Relaxed structures: HfO2

Biaxial strain was applied to HfO2 in the (010) plane. Positive strain is tensile. The atoms and the rest of the lattice relaxed, so that the only stress is the imposed one.

HfO2 (P21/c), relaxed in r2SCAN (VASP):
{"group": "P2_1/c", "cell": {"a": 5.093, "b": 5.159, "c": 5.269, "beta": 99.48}, "sites": [["Hf", "4e", 0.2238, 0.0417, 0.2922], ["O", "4e", 0.0522, 0.7422, 0.521], ["O", "4e", 0.4297, 0.1659, 0.6564]]}

HfO2 (P21/c), -2% biaxial strain in the (010) plane, relaxed in r2SCAN (VASP):
{"group": "P2_1/c", "cell": {"a": 4.991, "b": 5.236, "c": 5.164, "beta": 99.49}, "sites": [["Hf", "4e", 0.222, 0.0423, 0.2913], ["O", "4e", 0.0562, 0.7395, 0.5167], ["O", "4e", 0.4205, 0.1467, 0.6743]]}

HfO2 (P21/c), -2% biaxial strain in the (010) plane, relaxed in PBEsol (VASP):
{"group": "P2_1/c", "cell": {"a": 4.976, "b": 5.232, "c": 5.141, "beta": 99.65}, "sites": [["Hf", "4e", 0.2211, 0.0431, 0.2914], ["O", "4e", 0.0572, 0.7394, 0.5158], ["O", "4e", 0.4196, 0.1444, 0.6764]]}

HfO2 (P21/c), -1% biaxial strain in the (010) plane, relaxed in r2SCAN (VASP):
{"group": "P2_1/c", "cell": {"a": 5.042, "b": 5.199, "c": 5.217, "beta": 99.49}, "sites": [["Hf", "4e", 0.2228, 0.0421, 0.2918], ["O", "4e", 0.0543, 0.7408, 0.5186], ["O", "4e", 0.4248, 0.1554, 0.6659]]}

HfO2 (P21/c), -1% biaxial strain in the (010) plane, relaxed in PBEsol (VASP):
{"group": "P2_1/c", "cell": {"a": 5.027, "b": 5.196, "c": 5.193, "beta": 99.65}, "sites": [["Hf", "4e", 0.2218, 0.043, 0.2919], ["O", "4e", 0.0551, 0.7404, 0.5173], ["O", "4e", 0.4238, 0.1525, 0.6686]]}

HfO2 (P21/c), +1% biaxial strain in the (010) plane, relaxed in r2SCAN (VASP):
{"group": "P2_1/c", "cell": {"a": 5.144, "b": 5.114, "c": 5.322, "beta": 99.49}, "sites": [["Hf", "4e", 0.2251, 0.0411, 0.2924], ["O", "4e", 0.0501, 0.7439, 0.5242], ["O", "4e", 0.4347, 0.1772, 0.6464]]}

HfO2 (P21/c), +1% biaxial strain in the (010) plane, relaxed in PBEsol (VASP):
{"group": "P2_1/c", "cell": {"a": 5.128, "b": 5.114, "c": 5.298, "beta": 99.65}, "sites": [["Hf", "4e", 0.2239, 0.0423, 0.2926], ["O", "4e", 0.0507, 0.7433, 0.5216], ["O", "4e", 0.4336, 0.1732, 0.6499]]}

HfO2 (P21/c), +2% biaxial strain in the (010) plane, relaxed in r2SCAN (VASP):
{"group": "P2_1/c", "cell": {"a": 5.195, "b": 5.07, "c": 5.375, "beta": 99.49}, "sites": [["Hf", "4e", 0.2265, 0.0403, 0.2926], ["O", "4e", 0.0485, 0.7454, 0.5278], ["O", "4e", 0.438, 0.1858, 0.6388]]}

HfO2 (P21/c), +2% biaxial strain in the (010) plane, relaxed in PBEsol (VASP):
{"group": "P2_1/c", "cell": {"a": 5.179, "b": 5.07, "c": 5.351, "beta": 99.65}, "sites": [["Hf", "4e", 0.2252, 0.0417, 0.2928], ["O", "4e", 0.0487, 0.7447, 0.5244], ["O", "4e", 0.4373, 0.1821, 0.642]]}

HfO2 (P21/c), +2% biaxial strain in the (010) plane, other dimensions held, relaxed in r2SCAN (VASP):
{"group": "P2_1/c", "cell": {"a": 5.195, "b": 5.159, "c": 5.375, "beta": 99.49}, "sites": [["Hf", "4e", 0.2263, 0.0419, 0.2921], ["O", "4e", 0.0476, 0.7443, 0.5283], ["O", "4e", 0.436, 0.18, 0.6429]]}

HfO2 (P21/c), +2% biaxial strain in the (010) plane, other dimensions held, relaxed in PBEsol (VASP):
{"group": "P2_1/c", "cell": {"a": 5.179, "b": 5.157, "c": 5.351, "beta": 99.65}, "sites": [["Hf", "4e", 0.2251, 0.0431, 0.2923], ["O", "4e", 0.0479, 0.7437, 0.525], ["O", "4e", 0.4354, 0.177, 0.6457]]}
